Au3PS3 (R3c)

This crystal was built from Ag3AsS3 (R3c) by replacing Ag by Au, then replacing As by P.

The geometry is from PBEsol (VASP, 450 eV cutoff) under symmetry constraints. Single-point runs followed with the hybrid PBE0@PBE (GPAW). Values from the machine-learned potential PET-MAD-S 1.6 follow a separate relaxation.

Computing times, on virtual CPUs of a shared server
Method | k-points | One run
PBEsol (VASP) | 4×4×4 | not given
PBE0@PBE (GPAW) | 2×2×2 | 93 s on 2 CPUs
PET-MAD-S 1.6 | n/a | under 1 s on 1 CPU
One run is the wall time to compute the 14-atom cell from scratch, at fixed geometry with those k-points, plus any analysis of its bands, orbitals and charges, which differs between methods.

The PBE0@PBE k-mesh misses a band edge, which was reached by a step of 0.44 eV along the PBEsol bands. The formation energy's elemental references include orthorhombic P and the S8 molecule.

Property | Method and value
Band gap (eV) | PBEsol gives 1.49, PBE0@PBE gives 3.04
Formation energy (eV/atom) | PBEsol gives −0.049, PET-MAD-S 1.6 gives −0.089
Volume per atom (Å³) | PBEsol gives 20.35, PET-MAD-S 1.6 gives 21.90
Mean static permittivity | PBEsol gives 11.1
Bulk modulus (GPa) | PBEsol gives 36, PET-MAD-S 1.6 gives 31

In PBEsol the gap is indirect.

At 0 K, PBEsol finds no imaginary vibration at the zone centre.

The crystal is trigonal (R3c). Its primitive cell in extended XYZ format, in Å:
14
Lattice="5.2429 3.027 2.9913 -5.2429 3.027 2.9913 0 -6.054 2.9913" pbc="T T T"
S 1.671 -0.862 4.39
S -1.582 -1.015 4.39
S 3.572 2.165 2.895
S -0.088 1.878 4.39
S -3.661 2.012 2.895
S 0.088 -4.176 2.895
P 0 0 3.273
P 0 0 7.76
Au -0.739 -2.609 5.831
Au 2.614 3.691 4.335
Au -1.89 1.945 5.831
Au 1.89 -4.109 4.335
Au 2.629 0.664 5.831
Au -4.503 0.418 4.335